Trigonal LuInGa2N4 from first principles

This crystal was derived from ScInGa2N4 (P3m1; itself made from InGa3N4 by substitution) by replacing Sc by Lu.

r2SCAN: meta-GGA DFT (our DFT code), gave the structure
HSE06: hybrid DFT (our DFT code), at the r2SCAN geometry

Computing times, on virtual CPUs of a shared AMD EPYC server
Method | k-points | One run
r2SCAN (our DFT code) | 9×9×3 | 45 s on 1 CPU
r2SCAN+SOC (our DFT code) | 9×9×3 | 2.3 min on 4 CPUs
mBEEF (VASP) | 9×9×3 | not given
DD-PBE0 (VASP) | 5×5×2 | not given
HSE06 (our DFT code) | 5×5×2 | 66 s on 1 CPU
One run is the wall time to compute the 8-atom cell from scratch, at fixed geometry with those k-points, plus any analysis of its bands, orbitals and charges, which differs between methods. One run of DD-PBE0 (VASP) leaves out the run for its permittivity. Semilocal runs correct the energies, forces and stresses of HSE06 (our DFT code) for a coarse k-mesh, and a single run's time leaves them out.

For the thermal conductivity, force constants were fitted to randomly displaced supercells, with k-meshes of their own, for the phonons' Boltzmann equation with three-phonon, four-phonon and isotope scattering. The crystal is perfect, ordered and at its 0 K volume, and conduction and scattering by electrons are left out. With r2SCAN or PBEsol, half of about 90 measured crystals came within a fifth and nine in ten within a factor of 2, not counting the softest and most anharmonic, for which no value is given. A random alloy can conduct several times less than an ordered one, and tens of times less if its masses differ widely. A learned potential lacks long-range dipole forces, and is typically 10 to 25% from DFT. The HSE06 k-mesh is coarse, which can put its gap about 0.05 eV off.

data_LuInGa2N4
_symmetry_space_group_name_H-M 'P3m1'
_symmetry_Int_Tables_number 156
_cell_length_a 3.391
_cell_length_b 3.391
_cell_length_c 11.011
_cell_angle_alpha 90
_cell_angle_beta 90
_cell_angle_gamma 120
loop_
_atom_site_label
_atom_site_fract_x
_atom_site_fract_y
_atom_site_fract_z
N1 0 0 0.0825
N2 0 0 0.5385
N3 0.3333 0.6667 0.3085
N4 0.3333 0.6667 0.8154
Lu1 0 0 0.7413
Ga1 0 0 0.2583
Ga2 0.3333 0.6667 0.4855
In1 0.3333 0.6667 0.0119

At 0 K, r2SCAN finds no imaginary vibration at the zone centre.

Band gap (eV): r2SCAN gives 1.26, HSE06 gives 1.95
Formation energy (eV/atom): r2SCAN gives −0.687
Volume per atom (Å³): r2SCAN gives 13.71
Mean lattice thermal conductivity at 300 K (W/(m K)): r2SCAN gives 38.5

In r2SCAN the gap is nearly direct; the valence edge is mainly N p; the conduction edge is mainly N s and Ga s.